Relaxed structures: Mg2Zn5O7

In Mg2Zn5O7, one Zn atom in 10 (site 1 of 3) was replaced by Al, Cu or Hg. All runs used one cell of 28 atoms, in which the atoms and the lattice relaxed.

Mg2Zn5O7 (Imm2), relaxed in r2SCAN+D3(BJ):
{"group": "Imm2", "cell": {"a": 3.213, "b": 22.433, "c": 4.538}, "sites": [["Mg", "4d", 0, 0.2139, 0.9941], ["O", "2a", 0, 0, 0.2524], ["O", "4d", 0, 0.1434, 0.2491], ["O", "4d", 0, 0.2847, 0.2488], ["O", "4d", 0, 0.4284, 0.2517], ["Zn", "2b", 0, 0.5, 0.0024], ["Zn", "4d", 0, 0.0714, 0.0029], ["Zn", "4d", 0, 0.3568, 0.001]]}

Al substituting for Zn (site 1 of 3) in Mg2Zn5O7 (Imm2), 1 in 10, relaxed in r2SCAN:
28
Lattice="3.2263 0.0007 4.5456 3.2264 -0.0008 -4.5456 1.6131 11.2662 -2.2709" pbc="T T T"
Zn 3.227 1.6 -4.524
Zn 3.228 8.052 -4.539
Zn 3.239 11.263 -4.526
Zn 6.44 11.257 -4.523
O 3.227 0.01 -3.395
O 3.227 3.236 -3.434
O 3.227 6.413 -3.421
O 3.222 9.674 -3.4
O 6.457 9.661 -3.401
Zn 1.635 3.212 -2.272
Zn 4.818 3.219 -2.269
Mg 4.837 6.462 -2.305
Zn 4.839 9.67 -2.261
Zn 1.614 9.642 -2.245
O 1.61 4.823 -1.163
O 4.842 4.835 -1.162
O 1.614 8.015 -1.137
O 4.839 8.056 -1.145
O 1.757 1.624 -1.016
O 4.695 1.624 -1.017
Al 3.226 1.61 0.024
Mg 3.225 4.808 -0.042
Mg 6.454 4.837 -0.04
Zn 3.225 8.035 0.009
O 3.226 3.085 1.049
O 3.226 0.174 1.087
O 3.226 6.378 1.126
Mg 4.842 6.445 2.237

Al substituting for Zn (site 1 of 3) in Mg2Zn5O7 (Imm2), 1 in 10, relaxed in PBEsol:
28
Lattice="3.2276 0.0014 4.5436 3.2277 -0.0015 -4.5436 1.6138 11.2653 -2.2682" pbc="T T T"
Zn 3.228 1.597 -4.518
Zn 3.229 8.054 -4.536
Zn 3.242 11.262 -4.522
Zn 6.441 11.255 -4.519
O 3.229 0.007 -3.392
O 3.228 3.228 -3.427
O 3.228 6.418 -3.425
O 3.222 9.674 -3.395
O 6.461 9.661 -3.397
Zn 1.636 3.209 -2.269
Zn 4.819 3.216 -2.267
Mg 4.839 6.469 -2.305
Zn 4.841 9.672 -2.262
Zn 1.614 9.644 -2.244
O 1.611 4.821 -1.168
O 4.844 4.833 -1.168
O 1.615 8.025 -1.131
O 4.841 8.066 -1.139
O 1.75 1.619 -1.018
O 4.706 1.62 -1.019
Al 3.228 1.603 0.026
Mg 3.226 4.804 -0.042
Mg 6.456 4.832 -0.041
Zn 3.227 8.038 0.009
O 3.227 0.161 1.095
O 3.227 3.082 1.058
O 3.227 6.385 1.12
Mg 4.844 6.452 2.235

Al substituting for Zn (site 1 of 3) in Mg2Zn5O7 (Imm2), 1 in 10, relaxed in r2SCAN+D3(BJ):
28
Lattice="3.2153 0.0005 4.5293 3.2153 -0.0005 -4.5293 1.6077 11.2269 -2.2635" pbc="T T T"
Zn 3.216 1.595 -4.513
Zn 3.217 8.024 -4.521
Zn 3.227 11.224 -4.511
Zn 6.419 11.218 -4.507
O 3.216 0.011 -3.383
O 3.216 3.226 -3.423
O 3.216 6.39 -3.407
O 3.211 9.64 -3.387
O 6.435 9.627 -3.388
Zn 1.628 3.202 -2.266
Zn 4.802 3.208 -2.263
Mg 4.821 6.44 -2.296
Zn 4.822 9.637 -2.251
Zn 1.608 9.608 -2.235
O 1.605 4.807 -1.159
O 4.825 4.819 -1.158
O 1.609 7.985 -1.132
O 4.822 8.027 -1.14
O 1.75 1.619 -1.015
O 4.68 1.619 -1.016
Al 3.215 1.605 0.022
Mg 3.214 4.791 -0.042
Mg 6.432 4.82 -0.04
Zn 3.214 8.005 0.011
O 3.215 3.076 1.044
O 3.215 0.173 1.084
O 3.215 6.354 1.123
Mg 4.825 6.422 2.23

Cu substituting for Zn (site 1 of 3) in Mg2Zn5O7 (Imm2), 1 in 10, spin-polarized, relaxed in r2SCAN:
28
Lattice="3.2049 -0.0668 4.6108 3.1992 -0.055 -4.6067 1.3868 11.1315 -2.3181" pbc="T T T"
Zn 3.087 7.931 -4.603
O 3.295 -0.041 -3.463
O 3.058 3.152 -3.48
O 3.06 6.314 -3.472
O 6.298 9.43 -3.468
O 3.118 9.532 -3.439
Zn 1.738 0.011 -2.258
Zn 4.619 3.066 -2.266
Mg 4.655 6.285 -2.328
Zn 1.493 9.544 -2.314
Zn 4.723 9.493 -2.282
O 1.585 1.646 -1.159
O 1.435 4.785 -1.183
O 1.477 7.939 -1.173
O 4.689 7.874 -1.159
O 4.739 1.451 -1.144
O 4.629 4.699 -1.15
Cu 3.103 1.484 0.035
Zn 6.354 1.483 -0.01
Mg 3.018 4.674 -0.031
Mg 6.245 4.664 -0.039
Zn 3.076 7.88 -0.01
Zn 3.086 11.081 -0.022
O 3.05 6.272 1.135
O 3.35 -0.048 1.211
O 3.003 3.101 1.165
Zn 4.641 3.128 2.257
Mg 4.658 6.298 2.26

Cu substituting for Zn (site 1 of 3) in Mg2Zn5O7 (Imm2), 1 in 10, spin-polarized, relaxed in PBEsol:
28
Lattice="3.2252 -0.0045 4.5353 3.2252 -0.0006 -4.5353 1.6038 11.2717 -2.2723" pbc="T T T"
Zn 3.223 1.604 -4.506
Zn 3.218 8.049 -4.532
O 3.229 -0.001 -3.377
O 3.219 3.221 -3.394
O 3.219 6.422 -3.419
O 3.22 9.662 -3.394
O 6.448 9.659 -3.397
Zn 1.61 0.004 -2.252
Zn 4.836 3.213 -2.261
Mg 4.834 6.449 -2.303
Zn 1.607 9.665 -2.255
Zn 4.835 9.663 -2.259
O 1.602 4.847 -1.153
O 4.834 4.842 -1.153
O 1.602 1.615 -1.116
O 4.846 1.607 -1.116
O 1.606 8.048 -1.138
O 4.834 8.04 -1.142
O 4.835 11.26 -1.127
Cu 3.222 1.617 -0.005
Mg 3.218 4.811 -0.04
Mg 6.443 4.808 -0.029
Zn 3.222 8.048 -0.001
O 3.217 3.232 1.132
O 3.22 6.421 1.11
Mg 4.829 6.451 2.234
Zn 1.625 0.001 2.279
Zn 4.825 3.215 2.272

Cu substituting for Zn (site 1 of 3) in Mg2Zn5O7 (Imm2), 1 in 10, spin-polarized, relaxed in r2SCAN+D3(BJ):
28
Lattice="3.1923 -0.0714 4.599 3.1856 -0.0608 -4.5943 1.3617 11.0815 -2.3105" pbc="T T T"
Zn 3.062 7.892 -4.59
O 3.289 -0.046 -3.455
O 3.033 3.134 -3.471
O 3.034 6.28 -3.46
O 6.261 9.377 -3.46
O 3.095 9.487 -3.429
Zn 1.741 0.011 -2.25
Zn 4.583 3.044 -2.256
Mg 4.621 6.249 -2.319
Zn 4.694 9.445 -2.274
Zn 1.476 9.5 -2.308
O 1.576 1.639 -1.156
O 1.414 4.764 -1.178
O 4.659 7.831 -1.154
O 1.459 7.903 -1.169
O 4.714 1.432 -1.139
O 4.594 4.671 -1.143
Cu 3.093 1.476 0.035
Zn 6.327 1.467 -0.011
Mg 2.989 4.648 -0.028
Mg 6.205 4.634 -0.037
Zn 3.051 7.838 -0.009
Zn 3.064 11.025 -0.025
O 3.024 6.238 1.135
O 3.347 -0.053 1.208
O 2.975 3.083 1.166
Zn 4.608 3.109 2.251
Mg 4.625 6.264 2.256

Hg substituting for Zn (site 1 of 3) in Mg2Zn5O7 (Imm2), 1 in 10, relaxed in r2SCAN:
28
Lattice="3.2473 -0.0012 4.5909 3.2476 0.0012 -4.5911 1.6238 11.4011 -2.2986" pbc="T T T"
O 4.871 11.4 -5.758
Zn 3.249 1.631 -4.592
Zn 3.249 8.111 -4.592
Zn 3.275 11.335 -4.574
Zn 6.466 11.347 -4.578
O 3.247 3.272 -3.474
O 3.249 6.484 -3.45
O 3.257 9.722 -3.428
O 6.484 9.75 -3.421
Zn 1.653 3.332 -2.28
Zn 4.842 3.319 -2.283
Mg 4.873 6.505 -2.331
Zn 4.871 9.646 -2.295
Zn 1.623 9.769 -2.296
O 1.489 1.633 -1.304
O 5.008 1.633 -1.299
O 1.624 8.149 -1.153
O 4.861 4.929 -1.141
O 1.634 4.957 -1.145
O 4.87 8.061 -1.133
O 4.871 11.135 -1.04
Mg 6.494 4.884 -0.038
Mg 3.249 4.991 -0.032
Zn 3.247 8.157 -0.004
Hg 3.248 1.628 0.131
O 3.247 3.53 1.245
O 3.247 6.561 1.154
Mg 4.871 6.551 2.264

Hg substituting for Zn (site 1 of 3) in Mg2Zn5O7 (Imm2), 1 in 10, relaxed in PBEsol:
28
Lattice="3.2487 -0.001 4.5932 3.2488 0.0009 -4.5933 1.6242 11.3822 -2.2989" pbc="T T T"
O 4.872 11.379 -5.753
Zn 3.249 1.623 -4.587
Zn 3.25 8.101 -4.595
Zn 3.275 11.318 -4.576
Zn 6.47 11.33 -4.581
O 3.248 3.258 -3.467
O 3.25 6.476 -3.458
O 3.257 9.708 -3.427
O 6.488 9.736 -3.42
Zn 1.654 3.321 -2.28
Zn 4.843 3.308 -2.284
Mg 4.875 6.5 -2.336
Zn 4.873 9.638 -2.297
Zn 1.624 9.754 -2.296
O 1.487 1.628 -1.297
O 5.011 1.628 -1.291
O 1.634 4.944 -1.151
O 4.864 4.917 -1.147
O 1.625 8.141 -1.148
O 4.872 8.057 -1.13
O 4.873 11.126 -1.041
Mg 6.497 4.869 -0.04
Mg 3.251 4.974 -0.036
Zn 3.248 8.146 -0.004
Hg 3.248 1.628 0.12
O 3.249 6.551 1.148
O 3.249 3.514 1.252
Mg 4.873 6.545 2.262

Hg substituting for Zn (site 1 of 3) in Mg2Zn5O7 (Imm2), 1 in 10, relaxed in r2SCAN+D3(BJ):
28
Lattice="3.2353 -0.0014 4.5742 3.2356 0.0013 -4.5745 1.6178 11.3643 -2.2906" pbc="T T T"
Zn 3.237 1.626 -4.576
Zn 3.238 8.083 -4.576
Zn 3.266 11.298 -4.556
Zn 6.44 11.311 -4.562
O 3.235 3.263 -3.463
O 3.235 0 -3.449
O 3.237 6.462 -3.437
O 3.245 9.689 -3.417
O 6.46 9.719 -3.41
Zn 1.649 3.324 -2.271
Zn 4.821 3.309 -2.275
Mg 4.855 6.482 -2.324
Zn 4.853 9.612 -2.287
Zn 1.617 9.737 -2.289
O 1.485 1.629 -1.3
O 4.987 1.628 -1.295
O 1.618 8.122 -1.151
O 1.628 4.943 -1.14
O 4.842 4.914 -1.136
O 4.852 8.031 -1.13
O 4.853 11.095 -1.036
Mg 6.47 4.869 -0.039
Mg 3.237 4.977 -0.033
Zn 3.234 8.131 -0.005
Hg 3.236 1.622 0.138
O 3.235 3.523 1.242
O 3.235 6.54 1.15
Mg 4.853 6.53 2.255
